Relaxed structures: Ba2Pd4Zn3Ga

One point defect at a time was put into Ba2Pd4Zn3Ga: Ga-on-Zn antisite (4-fold site); Zn-on-Pd antisite (site 3 of 3). The perfect cell has 30 atoms. Its lattice was held, and the atoms relaxed.

A neutral Ga-on-Zn antisite (4-fold site) in Ba2Pd4Zn3Ga (P-4m2), 30-atom cell, relaxed in r2SCAN:
{"group": "C222", "cell": {"a": 6.364, "b": 19.091, "c": 10.388}, "sites": [["Ba", "4k", 0.25, 0.25, 0.2401], ["Ba", "8l", 0.2489, 0.0842, 0.7578], ["Ga", "2c", 0, 0.5, 0.5], ["Ga", "2d", 0, 0, 0.5], ["Ga", "4h", 0, 0.3308, 0.5], ["Pd", "2a", 0, 0, 0], ["Pd", "2b", 0, 0.5, 0], ["Pd", "4g", 0, 0.1647, 0], ["Pd", "4g", 0, 0.3354, 0], ["Pd", "4k", 0.25, 0.25, 0.623], ["Pd", "8l", 0.2463, 0.417, 0.3827], ["Zn", "4h", 0, 0.1676, 0.5], ["Zn", "4k", 0.25, 0.25, 0.881], ["Zn", "8l", 0.2496, 0.4175, 0.1252]]}

A neutral Ga-on-Zn antisite (4-fold site) in Ba2Pd4Zn3Ga (P-4m2), 30-atom cell, relaxed in PBEsol:
{"group": "C222", "cell": {"a": 6.251, "b": 18.754, "c": 10.402}, "sites": [["Ba", "4k", 0.25, 0.25, 0.2413], ["Ba", "8l", 0.2487, 0.0839, 0.7579], ["Ga", "2c", 0, 0.5, 0.5], ["Ga", "2d", 0, 0, 0.5], ["Ga", "4h", 0, 0.3314, 0.5], ["Pd", "2a", 0, 0, 0], ["Pd", "2b", 0, 0.5, 0], ["Pd", "4g", 0, 0.1656, 0], ["Pd", "4g", 0, 0.3343, 0], ["Pd", "4k", 0.25, 0.25, 0.6245], ["Pd", "8l", 0.2463, 0.4171, 0.3793], ["Zn", "4h", 0, 0.167, 0.5], ["Zn", "4k", 0.25, 0.25, 0.8767], ["Zn", "8l", 0.2494, 0.4171, 0.1268]]}

A neutral Zn-on-Pd antisite (site 3 of 3) in Ba2Pd4Zn3Ga (P-4m2), 30-atom cell, relaxed in r2SCAN:
30
Lattice="4.4997 -4.4997 0 4.4997 8.9994 0 0 0 10.3882" pbc="T T T"
Pd 2.31 -2.199 0.003
Pd 4.5 0 0.002
Pd 0.052 0.062 0.006
Pd 2.25 2.25 0
Pd 6.69 2.199 0.003
Pd 4.448 4.437 0.006
Zn 6.75 4.5 1.183
Zn 2.27 0.019 1.316
Zn 6.729 -0.019 1.316
Ba 4.502 -2.247 2.524
Ba 4.497 2.247 2.524
Ba 4.5 6.75 2.499
Pd 6.75 4.5 3.84
Pd 2.232 -0.021 3.982
Pd 2.268 4.521 3.982
Ga 4.5 0 5.177
Zn 2.25 2.25 5.188
Zn 6.747 2.304 5.192
Ga 4.558 4.467 5.168
Ga 8.941 4.532 5.168
Zn 6.752 6.696 5.192
Pd 4.497 -2.233 6.43
Pd 4.502 2.233 6.43
Zn 4.5 6.75 6.5
Ba 2.235 0.002 7.85
Ba 2.265 4.498 7.85
Ba 6.75 4.5 7.916
Zn 4.52 -2.222 9.072
Zn 4.48 2.222 9.072
Zn 4.5 6.75 9.264

A neutral Zn-on-Pd antisite (site 3 of 3) in Ba2Pd4Zn3Ga (P-4m2), 30-atom cell, relaxed in PBEsol:
30
Lattice="4.4203 -4.4203 0 4.4203 8.8406 0 0 0 10.4015" pbc="T T T"
Pd 2.293 -2.121 0
Pd 4.42 0 0.004
Pd 0.089 0.085 0
Pd 6.548 2.121 0
Pd 2.21 2.21 0.001
Pd 4.332 4.335 0
Zn 6.63 4.42 1.153
Zn 2.246 0.038 1.377
Zn 6.594 -0.038 1.377
Ba 4.42 6.63 2.465
Ba 4.409 -2.217 2.551
Ba 4.431 2.217 2.551
Pd 6.63 4.42 3.777
Pd 2.177 -0.036 3.983
Pd 2.243 4.457 3.983
Ga 4.42 0 5.183
Zn 2.21 2.21 5.192
Zn 6.671 2.292 5.205
Ga 4.502 4.421 5.181
Ga 8.759 4.42 5.181
Zn 6.59 6.549 5.205
Pd 4.402 -2.207 6.442
Pd 4.439 2.207 6.442
Zn 4.42 6.63 6.59
Ba 2.196 0.003 7.84
Ba 2.224 4.417 7.84
Ba 6.63 4.42 7.953
Zn 4.451 -2.172 9.036
Zn 4.389 2.172 9.036
Zn 4.42 6.63 9.273
